Hexagonal TaNb2ReS8 from first principles

TaNb2ReS8 was built from TaNb2MoS8 (P-6m2; itself made from MoS2 by substitution) by replacing Mo by Re.

We optimised the atoms and lattice with plane-wave r2SCAN+D3(BJ) in VASP, keeping the symmetry. We then ran the hybrid HSE06+D3(BJ) (VASP) and the hybrid HSEsol (VASP) on the result.

Computing times, on virtual CPUs of a shared Intel Xeon server
Method | k-points | One run
r2SCAN+D3(BJ) (VASP) | 10×10×1 | not given
r2SCAN+D3(BJ) (GPAW) | 10×10×1 | 3.7 min on 4 CPUs
MS1 (VASP) | 10×10×1 | not given
HSE06+D3(BJ) (VASP) | 10×10×1 | not given
HSEsol (VASP) | 10×10×1 | not given
One run is the wall time to compute the 12-atom cell from scratch, at fixed geometry with those k-points, plus any analysis of its bands, orbitals and charges, which differs between methods. HSE06+D3(BJ) (VASP) takes its exact exchange from every second k-point along each axis. HSEsol (VASP) takes its exact exchange from every second k-point along each axis.

A machine-learned potential finds that this structure, once disturbed, distorts and gains at least 11 meV per atom. The formation energy's elemental references include the S8 molecule. HSE06+D3(BJ) tends to make a metal's bands too wide and its moments too large, so a GGA is often nearer to measurement. HSEsol tends to make a metal's bands too wide and its moments too large, so a GGA is often nearer to measurement. HSEsol is HSE06's screened hybrid on PBEsol in place of PBE. The density of states is a broadened average over interpolated bands, and can be 20% or more from the value at the Fermi level itself.

The crystal is hexagonal (P-6m2). Its primitive cell in fractional coordinates:
a, b, c = 3.307, 3.307, 24.069 Å; α, β, γ = 90°, 90°, 120°
S 0.6667 0.3333 0.1814
S 0.3333 0.6667 0.0601
S 0.6667 0.3333 0.3109
S 0.3333 0.6667 0.9399
S 0.6667 0.3333 0.6891
S 0.3333 0.6667 0.5647
S 0.6667 0.3333 0.8186
S 0.3333 0.6667 0.4353
Nb 0.3333 0.6667 0.2465
Nb 0.3333 0.6667 0.7535
Re 0.6667 0.3333 0
Ta 0.6667 0.3333 0.5

Formation energy (eV/atom): r2SCAN+D3(BJ) gives −1.060
Volume per atom (Å³): r2SCAN+D3(BJ) gives 19.00
Density of states within 0.4 eV of E_F (states/eV per atom): r2SCAN+D3(BJ) gives 0.61, HSE06+D3(BJ) gives 0.46, HSEsol gives 0.47

It has no band gap in r2SCAN+D3(BJ), and the states at the Fermi level are mainly Nb d and Re d. It has none in HSE06+D3(BJ) or HSEsol either.